Computed properties of Ba2Pb2HfZr3O12 (P-4m2)

This crystal was built from BaSrHf2O6 (F-43m; itself made from BaSrZrSnO6 by substitution) by replacing Sr by Pb, then replacing 75% of the Hf by Zr in an ordered pattern.

How was it computed?
HSE06: hybrid DFT (our DFT code), gave the structure
r2SCAN: meta-GGA DFT (our DFT code), relaxed for itself
SevenNet-l3i5: machine-learned potential, relaxed for itself

Computing times, on virtual CPUs of a shared AMD EPYC server
Method | k-points | One run
HSE06 (our DFT code) | 4×4×3 | 74 s on 4 CPUs
r2SCAN (our DFT code) | 4×4×3 | 74 s on 1 CPU
SCAN (VASP) | 4×4×3 | not given
MS1 (VASP) | 4×4×3 | not given
DSH (our DFT code) | 2×2×2 | 81 s on 1 CPU
G0W0@HSE06 (VASP) | 2×2×2 | not given
evGW@r2SCAN (VASP) | 2×2×2 | not given
SevenNet-l3i5 | n/a | under 1 s on 1 CPU
One run is the wall time to compute the 20-atom cell from scratch, at fixed geometry with those k-points, plus any analysis of its bands, orbitals and charges, which differs between methods. One run of DSH (our DFT code) leaves out the run for its permittivity.

A machine-learned potential finds that this structure, once disturbed, distorts and gains at least 17 meV per atom. Spin-orbit coupling is left out of the properties listed below, though the crystal holds Pb.

Where are the atoms?
Tetragonal, P-4m2 (No. 115), with a = 5.892 Å, c = 8.333 Å
O 4i (0.251, 0.251, 1/2), 4h (0.250, 0.250, 0), 2e (0, 0, 0.250), 2f (1/2, 1/2, 0.251)
Pb 2g (1/2, 0, 0.251)
Ba 2g (0, 1/2, 0.250)
Zr 1d (0, 0, 1/2), 1b (1/2, 1/2, 0), 1a (0, 0, 0)
Hf 1c (1/2, 1/2, 1/2)

What does the calculation predict?
Band gap (eV): HSE06 gives 4.30, r2SCAN gives 3.46
Formation energy (eV/atom): HSE06 gives −2.961, r2SCAN gives −3.144, SevenNet-l3i5 gives −2.842
Volume per atom (Å³): HSE06 gives 14.47, r2SCAN gives 14.56, SevenNet-l3i5 gives 15.03
Harmonic-mean electron mass (m_e): HSE06 gives 0.368, r2SCAN gives 0.388

In HSE06 the gap is indirect. evGW@r2SCAN tends to overestimate gaps. The self-consistent evGW@r2SCAN in the program VASP gives a band gap of 3.78 eV.

What is known of its stability?
At 0 K, PBEsol in our DFT code finds it unstable, with imaginary vibration at the zone centre (down to 145i cm⁻¹).